Relaxed structures: AgIn

In AgIn, every Ag atom was replaced by Sn, Au or Bi. Each began in the structure of AgIn, and the atoms and the lattice relaxed within its symmetry.

AgIn (C2/m), relaxed in PBEsol (VASP):
{"group": "C2/m", "cell": {"a": 5.079, "b": 3.489, "c": 4.848, "beta": 109.9}, "sites": [["Ag", "2a", 0, 0, 0], ["In", "2d", 0, 0.5, 0.5]]}

AgIn (C2/m), relaxed in r2SCAN-L (VASP):
{"group": "C2/m", "cell": {"a": 5.159, "b": 3.593, "c": 4.956, "beta": 110.46}, "sites": [["Ag", "2a", 0, 0, 0], ["In", "2d", 0, 0.5, 0.5]]}

SnIn (C2/m), relaxed in PBEsol (VASP):
{"group": "C2/m", "cell": {"a": 5.791, "b": 3.37, "c": 5.65, "beta": 108.72}, "sites": [["In", "2d", 0, 0.5, 0.5], ["Sn", "2a", 0, 0, 0]]}

SnIn (C2/m), relaxed in r2SCAN (GPAW):
{"group": "C2/m", "cell": {"a": 5.84, "b": 3.399, "c": 5.676, "beta": 108.65}, "sites": [["In", "2d", 0, 0.5, 0.5], ["Sn", "2a", 0, 0, 0]]}

AuIn (C2/m), unstable to distortion according to a learned potential, relaxed in PBEsol (VASP):
{"group": "C2/m", "cell": {"a": 6.183, "b": 3.777, "c": 4.205, "beta": 117.68}, "sites": [["Au", "2a", 0, 0, 0], ["In", "2d", 0, 0.5, 0.5]]}

BiIn (P4/mmm), unstable to distortion according to a learned potential, relaxed in PBEsol (VASP):
{"group": "P4/mmm", "cell": {"a": 3.331, "c": 5.178}, "sites": [["Bi", "1a", 0, 0, 0], ["In", "1d", 0.5, 0.5, 0.5]]}

BiIn (started in P4/mmm), unstable to distortion according to a learned potential, relaxed in r2SCAN (GPAW):
{"group": "C2/m", "cell": {"a": 4.731, "b": 4.731, "c": 5.322, "beta": 90.04}, "sites": [["Bi", "2a", 0, 0, 0], ["In", "2d", 0, 0.5, 0.5]]}

BiIn (started in P4/mmm), unstable to distortion according to a learned potential, relaxed in r2SCAN-L (VASP):
{"group": "C2/m", "cell": {"a": 4.761, "b": 4.76, "c": 5.362, "beta": 90.03}, "sites": [["Bi", "2a", 0, 0, 0], ["In", "2d", 0, 0.5, 0.5]]}

SnIn (C2/m), held on the lattice of AgIn, relaxed in PBEsol (VASP):
{"group": "C2/m", "cell": {"a": 5.079, "b": 3.489, "c": 4.848, "beta": 109.9}, "sites": [["In", "2d", 0, 0.5, 0.5], ["Sn", "2a", 0, 0, 0]]}

SnIn (C2/m), held on the lattice of AgIn, relaxed in r2SCAN (GPAW):
{"group": "C2/m", "cell": {"a": 5.1, "b": 3.556, "c": 4.913, "beta": 110.38}, "sites": [["In", "2d", 0, 0.5, 0.5], ["Sn", "2a", 0, 0, 0]]}

SnIn (C2/m), held on the lattice of AgIn, relaxed in r2SCAN-L (VASP):
{"group": "C2/m", "cell": {"a": 5.159, "b": 3.593, "c": 4.956, "beta": 110.46}, "sites": [["In", "2d", 0, 0.5, 0.5], ["Sn", "2a", 0, 0, 0]]}
